Crystal record: In3BAs3Sb (Pmm2)

In3BAs3Sb was built from In3GaP3Sb (Pmm2; itself made from InP by substitution) by replacing P by As, then replacing Ga by B.

How was it computed?
Structure relaxed by r2SCAN in our DFT code. Relaxed separately: the hybrid HSE06 (our DFT code) and PBEsol (our DFT code).

Computing times, on virtual CPUs of a shared AMD EPYC server
Method | k-points | One run
r2SCAN (our DFT code) | 8×4×6 | 1.8 min on 1 CPU
PBEsol (our DFT code) | 8×4×6 | 60 s on 1 CPU
r2SCAN+D4 (VASP) | 8×4×6 | not given
sX-LDA (VASP) | 5×2×3 | not given
HSE06 (our DFT code) | 8×4×6 | 86 s on 6 CPUs
One run is the wall time to compute the 8-atom cell from scratch, at fixed geometry with those k-points, plus any analysis of its bands, orbitals and charges, which differs between methods.

The hardness isn't simulated, but is estimated as 0.151 times the shear modulus, by Teter's empirical rule. In tests on known covalent crystals, that was typically within 20% of the measured hardness, and at times 50% off. It leaves out the hardening of real samples by alloying, dopants and other defects. HSE06 tends to make a metal's bands too wide and its moments too large, so a GGA is often nearer to measurement. The density of states is a broadened average over interpolated bands, and can be 20% or more from the value at the Fermi level itself.

What does the calculation predict?
Property | r2SCAN | HSE06 | PBEsol
Formation energy (eV/atom) | −0.054 | −0.025 | 0.081
Volume per atom (Å³) | 25.62 | 25.47 | 25.09
Bulk modulus (GPa) | n/a | 60 | 58
Vickers hardness estimate (GPa) | n/a | 4.3 | 3.6
Density of states at E_F (states/eV per atom) | 0.05 | 0.02 | 0.11
Shear modulus (GPa) | n/a | 28 | 24

It has no band gap in r2SCAN. It has none in HSE06 either.

What is known of its stability?
At 0 K, r2SCAN finds no imaginary vibration at the zone centre.

Where are the atoms?
{"space_group": "Pmm2 (No. 25)", "abc_angstrom": [4.131, 8.402, 5.905], "angles": [90, 90, 90], "sites": [["As", "2g", 0, 0.2053, 0.7812], ["As", "1c", 0.5, 0, 0.173], ["B", "1a", 0, 0, 0.9844], ["In", "2h", 0.5, 0.2088, 0.5051], ["In", "1b", 0, 0.5, 0.9806], ["Sb", "1d", 0.5, 0.5, 0.2893]]}